W2Nb2GeSi7 (Pm)

W2Nb2GeSi7 was built from W2Mo2GeSi7 (Pm; itself made from MoSi2 by substitution) by replacing Mo by Nb.

GPAW relaxed the cell in PBEsol, with GPAW's PBE PAW data sets, plane waves to 550 eV, Gaussian smearing of 0.1 eV. A copy was also relaxed with the machine-learned potential MACE-MPA-0.

Computing times, on virtual CPUs of a shared server
Method | k-points | One run
PBEsol (GPAW) | 8×8×4 | 1.9 min on 8 CPUs
r2SCAN (VASP) | 8×8×4 | not given
MACE-MPA-0 | n/a | under 1 s on 1 CPU
One run is the wall time to compute the 12-atom cell from scratch, at fixed geometry with those k-points, plus any analysis of its bands, orbitals and charges, which differs between methods.

The density of states is a broadened average over interpolated bands, and can be 20% or more from the value at the Fermi level itself.

data_W2Nb2GeSi7
_symmetry_space_group_name_H-M 'Pm'
_symmetry_Int_Tables_number 6
_cell_length_a 4.621
_cell_length_b 4.591
_cell_length_c 7.976
_cell_angle_alpha 90
_cell_angle_beta 90.51
_cell_angle_gamma 90
loop_
_atom_site_label
_atom_site_fract_x
_atom_site_fract_y
_atom_site_fract_z
Si1 0.5005 0 0.8379
Si2 0.4973 0 0.1663
Si3 0.9993 0 0.3281
Si4 0.7511 0.5 0.4164
Si5 0.2534 0.5 0.5802
Si6 0.2475 0.5 0.9184
Si7 0.7517 0.5 0.0846
Ge1 0.0023 0 0.6665
Nb1 0.5012 0 0.4971
Nb2 0.7461 0.5 0.752
W1 0.9976 0 0.0035
W2 0.252 0.5 0.249

At 0 K, MACE-MPA-0 finds no imaginary vibration in a supercell of 48 atoms.

Property | PBEsol | MACE-MPA-0
Formation energy (eV/atom) | −0.468 | −0.385
Volume per atom (Å³) | 14.10 | 14.17
Bulk modulus (GPa) | n/a | 229
Density of states within 0.4 eV of E_F (states/eV per atom) | 0.27 | n/a

It has no band gap in PBEsol, and the states at the Fermi level are mainly Nb d and W d.